Relaxed structures: Ga3AlP4

Biaxial strain was applied to Ga3AlP4 in the (0001) plane. Positive strain is tensile. Indices refer to the conventional cell of the ordered crystal (R3m). On the cubic axes of the simpler crystal in which Al and Ga aren't told apart, (0001) is of the type {111}. The atoms and the rest of the lattice relaxed, so that the only stress is the imposed one.

Ga3AlP4 (R3m), relaxed in PBE (VASP):
{"group": "R3m", "cell": {"a": 3.893, "c": 76.252}, "sites": [["Al", "3a", 0, 0, 0.125], ["Al", "3a", 0, 0, 0.5], ["Ga", "3a", 0, 0, 0], ["Ga", "3a", 0, 0, 0.25], ["Ga", "3a", 0, 0, 0.375], ["Ga", "3a", 0, 0, 0.625], ["Ga", "3a", 0, 0, 0.75], ["Ga", "3a", 0, 0, 0.875], ["P", "3a", 0, 0, 0.0938], ["P", "3a", 0, 0, 0.2188], ["P", "3a", 0, 0, 0.3438], ["P", "3a", 0, 0, 0.4687], ["P", "3a", 0, 0, 0.5938], ["P", "3a", 0, 0, 0.7188], ["P", "3a", 0, 0, 0.8437], ["P", "3a", 0, 0, 0.9688]]}

Ga3AlP4 (R3m), -1.2% biaxial strain in the (0001) plane, relaxed in PBE (VASP):
{"group": "R3m", "cell": {"a": 3.846, "c": 76.661}, "sites": [["Al", "3a", 0, 0, 0.1249], ["Al", "3a", 0, 0, 0.4999], ["Ga", "3a", 0, 0, 0.2499], ["Ga", "3a", 0, 0, 0.3749], ["Ga", "3a", 0, 0, 0.6249], ["Ga", "3a", 0, 0, 0.7498], ["Ga", "3a", 0, 0, 0.8749], ["Ga", "3a", 0, 0, 0.9999], ["P", "3a", 0, 0, 0.0939], ["P", "3a", 0, 0, 0.2189], ["P", "3a", 0, 0, 0.3438], ["P", "3a", 0, 0, 0.4688], ["P", "3a", 0, 0, 0.5939], ["P", "3a", 0, 0, 0.7188], ["P", "3a", 0, 0, 0.8438], ["P", "3a", 0, 0, 0.9689]]}

Ga3AlP4 (R3m), +1.2% biaxial strain in the (0001) plane, relaxed in PBE (VASP):
{"group": "R3m", "cell": {"a": 3.94, "c": 75.863}, "sites": [["Al", "3a", 0, 0, 0.1251], ["Al", "3a", 0, 0, 0.5001], ["Ga", "3a", 0, 0, 0.0001], ["Ga", "3a", 0, 0, 0.2501], ["Ga", "3a", 0, 0, 0.3751], ["Ga", "3a", 0, 0, 0.6251], ["Ga", "3a", 0, 0, 0.7501], ["Ga", "3a", 0, 0, 0.875], ["P", "3a", 0, 0, 0.0937], ["P", "3a", 0, 0, 0.2186], ["P", "3a", 0, 0, 0.3437], ["P", "3a", 0, 0, 0.4686], ["P", "3a", 0, 0, 0.5937], ["P", "3a", 0, 0, 0.7187], ["P", "3a", 0, 0, 0.8435], ["P", "3a", 0, 0, 0.9687]]}

Ga3AlP4 (R3m), +2.4% biaxial strain in the (0001) plane, relaxed in PBE (VASP):
{"group": "R3m", "cell": {"a": 3.986, "c": 75.492}, "sites": [["Al", "3a", 0, 0, 0.4999], ["Al", "3a", 0, 0, 0.8748], ["Ga", "3a", 0, 0, 0.1249], ["Ga", "3a", 0, 0, 0.2498], ["Ga", "3a", 0, 0, 0.3748], ["Ga", "3a", 0, 0, 0.6248], ["Ga", "3a", 0, 0, 0.7498], ["Ga", "3a", 0, 0, 0.9998], ["P", "3a", 0, 0, 0.0314], ["P", "3a", 0, 0, 0.1566], ["P", "3a", 0, 0, 0.2814], ["P", "3a", 0, 0, 0.4064], ["P", "3a", 0, 0, 0.5315], ["P", "3a", 0, 0, 0.6564], ["P", "3a", 0, 0, 0.7815], ["P", "3a", 0, 0, 0.9063]]}

Ga3AlP4 (R3m), +2.4% biaxial strain in the (0001) plane, other dimensions held, relaxed in PBE (VASP):
{"group": "R3m", "cell": {"a": 3.986, "c": 76.252}, "sites": [["Al", "3a", 0, 0, 0.4999], ["Al", "3a", 0, 0, 0.8748], ["Ga", "3a", 0, 0, 0.125], ["Ga", "3a", 0, 0, 0.2498], ["Ga", "3a", 0, 0, 0.3749], ["Ga", "3a", 0, 0, 0.6248], ["Ga", "3a", 0, 0, 0.7499], ["Ga", "3a", 0, 0, 0.9999], ["P", "3a", 0, 0, 0.0314], ["P", "3a", 0, 0, 0.1565], ["P", "3a", 0, 0, 0.2813], ["P", "3a", 0, 0, 0.4064], ["P", "3a", 0, 0, 0.5314], ["P", "3a", 0, 0, 0.6563], ["P", "3a", 0, 0, 0.7814], ["P", "3a", 0, 0, 0.9062]]}
